Relaxed structures: Ga2Al3PSb4

Biaxial strain was applied to Ga2Al3PSb4 in the (0001) plane. Positive strain is tensile. Indices refer to the conventional cell of the ordered crystal (R3m). The atoms and the rest of the lattice relaxed, so that the only stress is the imposed one.

Ga2Al3PSb4 (R3m), -1% biaxial strain in the (0001) plane, relaxed in r2SCAN (VASP):
{"group": "Cm", "cell": {"a": 7.302, "b": 4.216, "c": 17.656, "beta": 97.92}, "sites": [["Al", "2a", 0.0956, 0.5, 0.7867], ["Al", "2a", 0.2045, 0, 0.6133], ["Al", "2a", 0.3017, 0.5, 0.405], ["Ga", "2a", 0.3992, 0, 0.1982], ["Ga", "2a", 0.4979, 0.5, 0.9936], ["P", "2a", 0.0503, 0.5, 0.6507], ["Sb", "2a", 0.1536, 0, 0.4606], ["Sb", "2a", 0.2506, 0.5, 0.2524], ["Sb", "2a", 0.349, 0, 0.0471], ["Sb", "2a", 0.4475, 0.5, 0.8424]]}

Ga2Al3PSb4 (R3m), -1% biaxial strain in the (0001) plane, relaxed in PBEsol (VASP):
{"group": "Cm", "cell": {"a": 7.284, "b": 4.205, "c": 17.612, "beta": 97.92}, "sites": [["Al", "2a", 0.0955, 0.5, 0.7865], ["Al", "2a", 0.2045, 0, 0.6137], ["Al", "2a", 0.3016, 0.5, 0.4049], ["Ga", "2a", 0.3993, 0, 0.1982], ["Ga", "2a", 0.498, 0.5, 0.9937], ["P", "2a", 0.0501, 0.5, 0.6502], ["Sb", "2a", 0.1536, 0, 0.4608], ["Sb", "2a", 0.2506, 0.5, 0.2522], ["Sb", "2a", 0.3492, 0, 0.0472], ["Sb", "2a", 0.4475, 0.5, 0.8426]]}

Ga2Al3PSb4 (R3m), -1% biaxial strain in the (0001) plane, relaxed in LDA (SIESTA):
{"group": "R3m", "cell": {"a": 4.187, "c": 52.054}, "sites": [["Al", "3a", 0, 0, 0.1983], ["Al", "3a", 0, 0, 0.4043], ["Al", "3a", 0, 0, 0.7956], ["Ga", "3a", 0, 0, 0.0021], ["Ga", "3a", 0, 0, 0.6006], ["P", "3a", 0, 0, 0.4499], ["Sb", "3a", 0, 0, 0.0525], ["Sb", "3a", 0, 0, 0.2492], ["Sb", "3a", 0, 0, 0.6509], ["Sb", "3a", 0, 0, 0.8465]]}

Ga2Al3PSb4 (R3m), +1% biaxial strain in the (0001) plane, relaxed in r2SCAN (VASP):
{"group": "Cm", "cell": {"a": 7.45, "b": 4.301, "c": 17.496, "beta": 98.16}, "sites": [["Al", "2a", 0.1981, 0, 0.5941], ["Al", "2a", 0.2956, 0.5, 0.3864], ["Al", "2a", 0.4043, 0, 0.2124], ["Ga", "2a", 0.0018, 0, 0.0055], ["Ga", "2a", 0.0998, 0.5, 0.8007], ["P", "2a", 0.4501, 0, 0.3497], ["Sb", "2a", 0.053, 0, 0.1586], ["Sb", "2a", 0.1512, 0.5, 0.9536], ["Sb", "2a", 0.2491, 0, 0.7484], ["Sb", "2a", 0.347, 0.5, 0.5407]]}

Ga2Al3PSb4 (R3m), +1% biaxial strain in the (0001) plane, relaxed in PBEsol (VASP):
{"group": "Cm", "cell": {"a": 7.431, "b": 4.29, "c": 17.437, "beta": 98.17}, "sites": [["Al", "2a", 0.0958, 0.5, 0.7874], ["Al", "2a", 0.2047, 0, 0.6143], ["Al", "2a", 0.302, 0.5, 0.406], ["Ga", "2a", 0.3998, 0, 0.1993], ["Ga", "2a", 0.4981, 0.5, 0.9945], ["P", "2a", 0.0499, 0.5, 0.6497], ["Sb", "2a", 0.1532, 0, 0.4596], ["Sb", "2a", 0.2506, 0.5, 0.2515], ["Sb", "2a", 0.3487, 0, 0.0463], ["Sb", "2a", 0.4471, 0.5, 0.8414]]}

Ga2Al3PSb4 (R3m), +1% biaxial strain in the (0001) plane, relaxed in LDA (SIESTA):
{"group": "R3m", "cell": {"a": 4.271, "c": 51.512}, "sites": [["Al", "3a", 0, 0, 0.2046], ["Al", "3a", 0, 0, 0.596], ["Al", "3a", 0, 0, 0.802], ["Ga", "3a", 0, 0, 0.3998], ["Ga", "3a", 0, 0, 0.9982], ["P", "3a", 0, 0, 0.55], ["Sb", "3a", 0, 0, 0.1531], ["Sb", "3a", 0, 0, 0.3488], ["Sb", "3a", 0, 0, 0.7506], ["Sb", "3a", 0, 0, 0.9471]]}

Ga2Al3PSb4 (R3m), +2% biaxial strain in the (0001) plane, relaxed in r2SCAN (VASP):
{"group": "Cm", "cell": {"a": 7.524, "b": 4.344, "c": 17.421, "beta": 98.28}, "sites": [["Al", "2a", 0.0959, 0.5, 0.788], ["Al", "2a", 0.2045, 0, 0.6138], ["Al", "2a", 0.3021, 0.5, 0.4064], ["Ga", "2a", 0.4002, 0, 0.1998], ["Ga", "2a", 0.4983, 0.5, 0.9949], ["P", "2a", 0.0499, 0.5, 0.6501], ["Sb", "2a", 0.1529, 0, 0.4587], ["Sb", "2a", 0.2506, 0.5, 0.2514], ["Sb", "2a", 0.3487, 0, 0.046], ["Sb", "2a", 0.4469, 0.5, 0.8409]]}

Ga2Al3PSb4 (R3m), +2% biaxial strain in the (0001) plane, relaxed in PBEsol (VASP):
{"group": "Cm", "cell": {"a": 7.504, "b": 4.332, "c": 17.352, "beta": 98.29}, "sites": [["Al", "2a", 0.1978, 0, 0.5934], ["Al", "2a", 0.2952, 0.5, 0.3855], ["Al", "2a", 0.4041, 0, 0.2122], ["Ga", "2a", 0.0018, 0, 0.005], ["Ga", "2a", 0.0999, 0.5, 0.8002], ["P", "2a", 0.4502, 0, 0.3506], ["Sb", "2a", 0.0531, 0, 0.1592], ["Sb", "2a", 0.1514, 0.5, 0.954], ["Sb", "2a", 0.2495, 0, 0.7489], ["Sb", "2a", 0.347, 0.5, 0.541]]}

Ga2Al3PSb4 (R3m), +2% biaxial strain in the (0001) plane, relaxed in LDA (SIESTA):
{"group": "R3m", "cell": {"a": 4.314, "c": 51.252}, "sites": [["Al", "3a", 0, 0, 0.1978], ["Al", "3a", 0, 0, 0.4039], ["Al", "3a", 0, 0, 0.7953], ["Ga", "3a", 0, 0, 0.0017], ["Ga", "3a", 0, 0, 0.6], ["P", "3a", 0, 0, 0.4501], ["Sb", "3a", 0, 0, 0.0531], ["Sb", "3a", 0, 0, 0.2495], ["Sb", "3a", 0, 0, 0.6513], ["Sb", "3a", 0, 0, 0.8471]]}

Ga2Al3PSb4 (R3m), +2% biaxial strain in the (0001) plane, other dimensions held, relaxed in r2SCAN (VASP):
{"group": "Cm", "cell": {"a": 7.524, "b": 4.344, "c": 17.578, "beta": 98.2}, "sites": [["Al", "2a", 0.0958, 0.5, 0.7878], ["Al", "2a", 0.2044, 0, 0.6135], ["Al", "2a", 0.302, 0.5, 0.4062], ["Ga", "2a", 0.4001, 0, 0.1996], ["Ga", "2a", 0.4982, 0.5, 0.9946], ["P", "2a", 0.0501, 0.5, 0.6506], ["Sb", "2a", 0.153, 0, 0.459], ["Sb", "2a", 0.2508, 0.5, 0.2516], ["Sb", "2a", 0.3488, 0, 0.0462], ["Sb", "2a", 0.4469, 0.5, 0.8411]]}

Ga2Al3PSb4 (R3m), +2% biaxial strain in the (0001) plane, other dimensions held, relaxed in PBEsol (VASP):
{"group": "Cm", "cell": {"a": 7.504, "b": 4.332, "c": 17.53, "beta": 98.21}, "sites": [["Al", "2a", 0.1979, 0, 0.5938], ["Al", "2a", 0.2953, 0.5, 0.3859], ["Al", "2a", 0.4042, 0, 0.2124], ["Ga", "2a", 0.0019, 0, 0.0054], ["Ga", "2a", 0.1, 0.5, 0.8005], ["P", "2a", 0.45, 0, 0.35], ["Sb", "2a", 0.053, 0, 0.1588], ["Sb", "2a", 0.1514, 0.5, 0.9538], ["Sb", "2a", 0.2494, 0, 0.7486], ["Sb", "2a", 0.3469, 0.5, 0.5408]]}

Ga2Al3PSb4 (R3m), +2% biaxial strain in the (0001) plane, other dimensions held, relaxed in LDA (SIESTA):
{"group": "R3m", "cell": {"a": 4.314, "c": 51.776}, "sites": [["Al", "3a", 0, 0, 0.1979], ["Al", "3a", 0, 0, 0.4039], ["Al", "3a", 0, 0, 0.7954], ["Ga", "3a", 0, 0, 0.0018], ["Ga", "3a", 0, 0, 0.6001], ["P", "3a", 0, 0, 0.45], ["Sb", "3a", 0, 0, 0.053], ["Sb", "3a", 0, 0, 0.2495], ["Sb", "3a", 0, 0, 0.6512], ["Sb", "3a", 0, 0, 0.847]]}
